Relaxed structures: Fe3Ir

In Fe3Ir, every Ir atom was replaced by Cu or Pt. Each began in the structure of Fe3Ir, and the atoms and the lattice relaxed within its symmetry.

Fe3Ir (P4/mmm), spin-polarized, relaxed in LDA (GPAW):
{"group": "P4/mmm", "cell": {"a": 4.084, "c": 2.826}, "sites": [["Fe", "1a", 0, 0, 0], ["Fe", "2e", 0, 0.5, 0.5], ["Ir", "1c", 0.5, 0.5, 0]]}

Fe3Ir (P4/mmm), spin-polarized, relaxed in BEEF-vdW (VASP):
{"group": "P4/mmm", "cell": {"a": 4.19, "c": 2.95}, "sites": [["Fe", "1a", 0, 0, 0], ["Fe", "2e", 0, 0.5, 0.5], ["Ir", "1c", 0.5, 0.5, 0]]}

Fe3Cu (Pm-3m), spin-polarized, relaxed in LDA (GPAW):
{"group": "Pm-3m", "cell": {"a": 3.468}, "sites": [["Cu", "1b", 0.5, 0.5, 0.5], ["Fe", "3d", 0, 0, 0.5]]}

Fe3Pt (Pm-3m), spin-polarized, relaxed in PBEsol (VASP):
{"group": "Pm-3m", "cell": {"a": 3.673}, "sites": [["Fe", "3d", 0, 0, 0.5], ["Pt", "1b", 0.5, 0.5, 0.5]]}

Fe3Cu (P4/mmm), held on the lattice of Fe3Ir, spin-polarized, relaxed in PBEsol (VASP):
{"group": "P4/mmm", "cell": {"a": 4.124, "c": 2.884}, "sites": [["Cu", "1c", 0.5, 0.5, 0], ["Fe", "1a", 0, 0, 0], ["Fe", "2e", 0, 0.5, 0.5]]}

Fe3Cu (P4/mmm), held on the lattice of Fe3Ir, spin-polarized, relaxed in BEEF-vdW (VASP):
{"group": "P4/mmm", "cell": {"a": 4.19, "c": 2.95}, "sites": [["Cu", "1c", 0.5, 0.5, 0], ["Fe", "1a", 0, 0, 0], ["Fe", "2e", 0, 0.5, 0.5]]}

Fe3Cu (P4/mmm), held on the lattice of Fe3Ir, spin-polarized, relaxed in r2SCAN (VASP):
{"group": "P4/mmm", "cell": {"a": 4.168, "c": 2.935}, "sites": [["Cu", "1c", 0.5, 0.5, 0], ["Fe", "1a", 0, 0, 0], ["Fe", "2e", 0, 0.5, 0.5]]}
